Computed properties of TiNbMo6 (P4/mmm)

The starting structure is a calculated one from the Open Quantum Materials Database.

Structure relaxed by r2SCAN in our DFT code. Relaxed separately: PBEsol (our DFT code).

Computing times, on virtual CPUs of a shared AMD EPYC server
Method | k-points | One run
r2SCAN (our DFT code) | 8×8×6 | 45 s on 1 CPU
PBEsol (our DFT code) | 8×8×6 | 26 s on 1 CPU
OFR2 (VASP) | 8×8×6 | not given
SCAN (VASP) | 8×8×6 | not given
HSE06 (our DFT code) | 7×7×5 | 49 s on 4 CPUs
One run is the wall time to compute the 8-atom cell from scratch, at fixed geometry with those k-points, plus any analysis of its bands, orbitals and charges, which differs between methods.

The resistivity is only the part that phonons cause in a perfect, ordered crystal, by the Boltzmann equation with harmonic phonons and no thermal expansion. In tests, half of 74 compounds measured 1.1 to 2 times r2SCAN's value, or 1.2 to 2.1 times PBEsol's, in part from their defects. A quarter measured more, carbides often several times as much, and a few about a third less than was computed. The mean over directions is the inverse of the mean conductivity, and is near a polycrystal's value.

The crystal is tetragonal (P4/mmm). Its primitive cell in JSON:
{"lattice_angstrom": [[4.4774, 0.0, 0.0], [0.0, 4.4774, 0.0], [0.0, 0.0, 6.3199]], "species": ["Ti", "Nb", "Mo", "Mo", "Mo", "Mo", "Mo", "Mo"], "fractional": [[0.0, 0.0, 0.0], [0.5, 0.5, 0.5], [0.0, 0.0, 0.5], [0.5, 0.5, 0.0], [0.0, 0.5, 0.2492], [0.0, 0.5, 0.7508], [0.5, 0.0, 0.2492], [0.5, 0.0, 0.7508]]}

At 0 K, r2SCAN finds no imaginary vibration in a supercell of 144 atoms.

Property | Method and value
Formation energy (eV/atom) | r2SCAN gives −0.107, PBEsol gives −0.115
Volume per atom (Å³) | r2SCAN gives 15.84, PBEsol gives 15.50
Resistivity from phonons at 300 K (mean over directions), in μΩ cm | r2SCAN gives 6.29, PBEsol gives 5.98
Bulk modulus (GPa) | PBEsol gives 247

It has no band gap in r2SCAN, and the states at the Fermi level are mainly Mo d. It has none in HSE06 either.